Crystal record: Ni3Ru4 (C2/m)

Ni3Ru4 was modelled from Ni3Al4 (C2/m; itself made from Ni3Sn4 by substitution) by replacing Al by Ru.

Method
The geometry is from PBE (our DFT code, 420 eV cutoff) under symmetry constraints.

Computing times, on virtual CPUs of a shared Intel Xeon (Granite Rapids) server
Method | k-points | One run
PBE (our DFT code) | 10×10×8 | 2.7 min on 2 CPUs
r2SCAN+rVV10 (VASP) | 10×10×8 | not given
One run is the wall time to compute the 7-atom cell from scratch, at fixed geometry with those k-points, plus any analysis of its bands, orbitals and charges, which differs between methods.

An atom moved by 1.3 Å as the cell relaxed, so its bonds may not be those that it was built with. The cell's proportions changed by 76% as it relaxed. The density of states is a broadened average over interpolated bands, and can be 20% or more from the value at the Fermi level itself. The properties listed below are for a state with no moment on Ni.

Structure
The crystal is monoclinic, C2/m (No. 12), with a = 8.287 Å, b = 3.667 Å, c = 5.845 Å, β = 97.0°. Its sites are Ru 4i (0.429, 0, 0.283), 4i (0.716, 0, 0.147); Ni 2a (0, 0, 0), 4i (0.143, 0, 0.435).

Properties
Method | Formation energy (eV/atom) | Volume per atom (Å³) | Density of states at E_F (states/eV per atom)
PBE | 0.081 | 12.59 | 1.13

It has no band gap in PBE, and the states at the Fermi level are mainly Ru d and Ni d. The machine-learned potential MACE-MPA-0 has no result, as it relaxes the parent to another structure.

Stability
In PBE it is unstable against its elements.